Relaxed structures from a DFT study of Be on Mo's site in MoS2 (P63/mmc)

They can include metastable forms and reference structures, such as a clean host or a free molecule. Learned potentials proposed many of the starting structures, and made any amorphous part.

A periodic cell (BeMo17S36, charge -1, net moment 3 μB), relaxed in DD-RSH-CAM:
54
Lattice="9.5196 0 0 4.7598 8.2442 0 0 0 12.4361" pbc="T T T"
S 1.667 0.867 1.484
S 4.846 0.916 1.529
S 3.162 3.66 1.499
S 9.517 3.773 1.479
S 7.962 6.433 1.497
S 11.148 6.493 1.53
S 6.363 3.631 1.555
S 4.736 6.442 1.557
S 8.251 1.1 1.933
Mo 3.197 1.793 3.001
Mo 7.936 4.628 3.027
Mo 11.084 4.621 3.001
Mo 6.386 7.306 3.027
Mo 4.746 4.57 3.056
Mo 9.528 7.335 3.059
Mo 6.318 1.817 3.155
Mo 12.663 7.309 3.158
Be 9.254 1.683 3.812
S 1.548 0.902 4.539
S 3.12 3.636 4.53
S 9.489 3.644 4.541
S 4.699 0.903 4.618
S 6.35 3.696 4.596
S 4.789 6.397 4.596
S 7.939 6.419 4.586
S 11.062 6.366 4.618
S 7.759 0.814 4.864
S 3.178 1.836 7.788
S 6.348 1.84 7.79
S 9.528 1.837 7.786
S 4.765 4.583 7.791
S 7.939 4.584 7.789
S 11.112 4.582 7.788
S 6.352 7.331 7.789
S 9.524 7.332 7.79
S 12.701 7.327 7.79
Mo 1.596 0.923 9.324
Mo 4.769 0.924 9.324
Mo 7.943 0.923 9.317
Mo 3.181 3.67 9.325
Mo 6.356 3.672 9.325
Mo 9.529 3.671 9.323
Mo 4.77 6.419 9.326
Mo 7.941 6.419 9.325
Mo 11.116 6.418 9.323
S 3.178 1.834 10.86
S 6.357 1.833 10.858
S 9.523 1.834 10.856
S 4.766 4.583 10.86
S 7.94 4.582 10.859
S 11.11 4.584 10.859
S 6.353 7.334 10.86
S 9.527 7.332 10.857
S 12.698 7.336 10.857

A periodic cell (BeMo17S36, charge -1, net moment 1 μB), relaxed in HSE06:
54
Lattice="9.5196 0 0 4.7598 8.2442 0 0 0 12.4361" pbc="T T T"
S 7.774 0.822 1.346
S 4.713 0.906 1.618
S 6.325 3.692 1.614
S 4.78 6.359 1.604
S 7.939 6.422 1.616
S 11.077 6.373 1.62
S 1.57 0.875 1.678
S 3.081 3.611 1.716
S 9.475 3.682 1.671
Be 9.283 1.704 2.362
Mo 6.349 1.839 3.064
Mo 12.719 7.309 3.058
Mo 3.188 1.748 3.237
Mo 4.729 4.552 3.17
Mo 7.904 4.646 3.181
Mo 11.047 4.626 3.24
Mo 6.364 7.256 3.181
Mo 9.528 7.334 3.161
S 8.313 1.138 4.237
S 1.688 0.831 4.721
S 4.875 0.915 4.678
S 3.136 3.642 4.734
S 6.357 3.629 4.668
S 9.506 3.819 4.742
S 4.731 6.422 4.676
S 7.952 6.427 4.732
S 11.17 6.512 4.67
S 3.178 1.831 7.795
S 6.357 1.831 7.797
S 9.524 1.834 7.8
S 4.764 4.582 7.795
S 7.941 4.582 7.797
S 11.109 4.584 7.796
S 6.352 7.333 7.797
S 9.528 7.332 7.798
S 12.699 7.336 7.798
Mo 1.596 0.922 9.334
Mo 4.769 0.923 9.332
Mo 7.943 0.923 9.34
Mo 3.18 3.669 9.329
Mo 6.355 3.67 9.329
Mo 9.528 3.671 9.334
Mo 4.769 6.417 9.329
Mo 7.941 6.419 9.331
Mo 11.116 6.418 9.332
S 3.179 1.835 10.869
S 6.349 1.839 10.867
S 9.529 1.836 10.872
S 4.763 4.58 10.865
S 7.937 4.583 10.867
S 11.113 4.582 10.868
S 6.352 7.329 10.868
S 9.526 7.33 10.867
S 12.702 7.324 10.866

A periodic cell (BeMo17S36, charge -4), relaxed in DD-RSH-CAM:
54
Lattice="9.5196 0 0 4.7598 8.2442 0 0 0 12.4361" pbc="T T T"
S 7.784 0.821 1.364
S 4.7 0.892 1.586
S 6.317 3.687 1.605
S 4.774 6.365 1.608
S 7.916 6.399 1.629
S 11.058 6.365 1.584
S 1.518 0.888 1.701
S 3.089 3.61 1.68
S 9.47 3.621 1.685
Be 9.246 1.672 2.455
Mo 6.304 1.83 3.06
Mo 9.516 7.319 3.145
Mo 12.675 7.277 3.058
Mo 3.185 1.756 3.206
Mo 4.72 4.547 3.153
Mo 7.889 4.597 3.173
Mo 11.05 4.618 3.201
Mo 6.348 7.266 3.181
S 8.254 1.091 4.272
S 1.668 0.824 4.734
S 4.84 0.898 4.681
S 3.123 3.632 4.701
S 6.328 3.619 4.656
S 9.49 3.76 4.721
S 4.714 6.404 4.658
S 7.942 6.406 4.691
S 11.135 6.48 4.679
S 3.161 1.827 7.79
S 6.345 1.829 7.797
S 9.513 1.831 7.795
S 4.754 4.578 7.794
S 7.922 4.573 7.79
S 11.097 4.58 7.794
S 6.34 7.328 7.795
S 9.516 7.328 7.797
S 12.681 7.329 7.793
Mo 1.582 0.918 9.324
Mo 4.755 0.923 9.327
Mo 7.935 0.917 9.332
Mo 3.169 3.663 9.326
Mo 6.343 3.664 9.325
Mo 9.513 3.669 9.326
Mo 4.755 6.416 9.325
Mo 7.93 6.406 9.324
Mo 11.103 6.41 9.326
S 3.159 1.828 10.861
S 6.34 1.835 10.855
S 9.519 1.832 10.859
S 4.753 4.577 10.855
S 7.92 4.574 10.86
S 11.099 4.579 10.857
S 6.341 7.329 10.855
S 9.514 7.325 10.855
S 12.682 7.319 10.859

A periodic cell (BeMo17S36, charge -1, net moment 1 μB), relaxed in DD-RSH-CAM:
54
Lattice="9.5196 0 0 4.7598 8.2442 0 0 0 12.4361" pbc="T T T"
S 7.771 0.821 1.343
S 4.711 0.906 1.618
S 6.326 3.692 1.614
S 4.782 6.363 1.607
S 7.939 6.422 1.618
S 11.075 6.37 1.621
S 1.569 0.877 1.68
S 3.085 3.614 1.714
S 9.475 3.681 1.671
Be 9.28 1.703 2.361
Mo 6.347 1.838 3.064
Mo 12.715 7.309 3.058
Mo 3.187 1.753 3.236
Mo 4.731 4.553 3.17
Mo 7.906 4.645 3.182
Mo 11.05 4.621 3.239
Mo 6.368 7.26 3.184
Mo 9.527 7.333 3.162
S 8.312 1.138 4.237
S 1.686 0.831 4.724
S 4.873 0.916 4.678
S 3.139 3.644 4.734
S 6.358 3.628 4.668
S 9.504 3.816 4.744
S 4.732 6.424 4.675
S 7.953 6.426 4.733
S 11.169 6.508 4.67
S 3.178 1.831 7.795
S 6.357 1.831 7.797
S 9.523 1.833 7.801
S 4.764 4.582 7.795
S 7.941 4.582 7.797
S 11.109 4.583 7.795
S 6.352 7.333 7.797
S 9.528 7.332 7.798
S 12.699 7.336 7.798
Mo 1.596 0.922 9.333
Mo 4.769 0.923 9.332
Mo 7.943 0.923 9.339
Mo 3.18 3.669 9.329
Mo 6.355 3.67 9.329
Mo 9.528 3.671 9.333
Mo 4.769 6.418 9.329
Mo 7.941 6.419 9.33
Mo 11.116 6.418 9.332
S 3.179 1.835 10.868
S 6.349 1.839 10.866
S 9.528 1.836 10.871
S 4.763 4.58 10.864
S 7.937 4.583 10.866
S 11.113 4.582 10.868
S 6.352 7.329 10.867
S 9.526 7.33 10.867
S 12.701 7.324 10.866
